Computed properties of TaNbS5 (P4/nmm)

TaNbS5 was built from TaVO5 (P4/n) by replacing V by Nb, then replacing O by S.

PBEsol: plane-wave DFT (VASP), gave the structure
MACE-MPA-0: machine-learned potential, relaxed for itself
r2SCAN: meta-GGA DFT (GPAW), relaxed for itself

Computing times, on virtual CPUs of a shared AMD EPYC server
Method | k-points | One run
PBEsol (VASP) | 3×3×5 | not given
r2SCAN (GPAW) | 3×3×5 | 34 min on 8 CPUs
MACE-MPA-0 | n/a | under 1 s on 1 CPU
One run is the wall time to compute the 14-atom cell from scratch, at fixed geometry with those k-points, plus any analysis of its bands, orbitals and charges, which differs between methods.

A machine-learned potential finds that this structure, once disturbed, distorts and gains at least 15 meV per atom. The formation energy's elemental references include the S8 molecule. A review of the runs doubts the band gap, formation energy and volume per atom from r2SCAN (GPAW), as this method may have relaxed the cell to another structure than the given one.

Property | Method and value
Band gap (eV) | PBEsol gives 0.00, r2SCAN gives 0.19
Formation energy (eV/atom) | PBEsol gives −0.586, MACE-MPA-0 gives −0.539, r2SCAN gives −0.810
Volume per atom (Å³) | PBEsol gives 25.03, MACE-MPA-0 gives 27.38, r2SCAN gives 27.36
Bulk modulus (GPa) | PBEsol gives 48, MACE-MPA-0 gives 36
Shear modulus (GPa) | PBEsol gives 17, MACE-MPA-0 gives 14
Debye temperature from elasticity (K) | PBEsol gives 235, MACE-MPA-0 gives 217

It has no band gap in PBEsol. r2SCAN in the program VASP has no result, as it relaxes the crystal to another structure. MS-B86bl in the program VASP has no result, as its relaxation didn't settle in 14 steps.

At 0 K, PBEsol finds it unstable, with imaginary vibration at the zone centre (down to 63i cm⁻¹).

The crystal is tetragonal, P4/nmm (No. 129, origin choice 1), with a = 8.473 Å, c = 4.880 Å. Its sites are S 2c (0, 1/2, 0.225), 8i (0.215, 0, 0.274); Nb 2a (0, 0, 0); Ta 2c (1/2, 0, 0.319). Ta has 6 S at 2.23 to 2.65 Å; Nb has 4 S at 2.26 Å.